Relaxed structures: In2GaAlN4

In In2GaAlN4, one In atom in 8 (site 2 of 2) was replaced by Si, Ti or Sn. All runs used one cell of 32 atoms, in which the atoms and the lattice relaxed.

Si substituting for In (site 2 of 2) in In2GaAlN4 (I-4), 1 in 8, relaxed in PBEsol (VASP):
{"group": "I-4", "cell": {"a": 6.638, "c": 18.418}, "sites": [["Al", "8g", 0.2419, 0.7536, 0.1226], ["Ga", "4e", 0, 0, 0.2549], ["Ga", "4f", 0, 0.5, 0.0018], ["In", "2b", 0, 0, 0.5], ["In", "2c", 0, 0.5, 0.25], ["In", "2d", 0, 0.5, 0.75], ["In", "8g", 0.2429, 0.2456, 0.1234], ["N", "8g", 0.0228, 0.2694, 0.4365], ["N", "8g", 0.0235, 0.2282, 0.9463], ["N", "8g", 0.0239, 0.7611, 0.6809], ["N", "8g", 0.0249, 0.7727, 0.1882], ["Si", "2a", 0, 0, 0]]}

Ti substituting for In (site 2 of 2) in In2GaAlN4 (I-4), 1 in 8, spin-polarized, relaxed in PBEsol (VASP):
{"group": "I-4", "cell": {"a": 6.675, "c": 18.5}, "sites": [["Al", "8g", 0.2468, 0.751, 0.1239], ["Ga", "4e", 0, 0, 0.2527], ["Ga", "4f", 0, 0.5, 0.0016], ["In", "2b", 0, 0, 0.5], ["In", "2c", 0, 0.5, 0.25], ["In", "2d", 0, 0.5, 0.75], ["In", "8g", 0.2452, 0.2481, 0.1243], ["N", "8g", 0.0226, 0.7642, 0.6833], ["N", "8g", 0.0231, 0.2686, 0.4362], ["N", "8g", 0.0249, 0.2472, 0.9428], ["N", "8g", 0.0251, 0.7711, 0.1873], ["Ti", "2a", 0, 0, 0]]}

Sn substituting for In (site 2 of 2) in In2GaAlN4 (I-4), 1 in 8, relaxed in PBEsol (VASP):
{"group": "I-4", "cell": {"a": 6.703, "c": 18.623}, "sites": [["Al", "8g", 0.2489, 0.2508, 0.3745], ["Ga", "4e", 0, 0, 0.2503], ["Ga", "4f", 0, 0.5, 0.0015], ["In", "2b", 0, 0, 0.5], ["In", "2c", 0, 0.5, 0.25], ["In", "2d", 0, 0.5, 0.75], ["In", "8g", 0.2479, 0.7499, 0.3743], ["N", "8g", 0.023, 0.2636, 0.9377], ["N", "8g", 0.0237, 0.7691, 0.1864], ["N", "8g", 0.0239, 0.7675, 0.6858], ["N", "8g", 0.0244, 0.2682, 0.4361], ["Sn", "2a", 0, 0, 0]]}
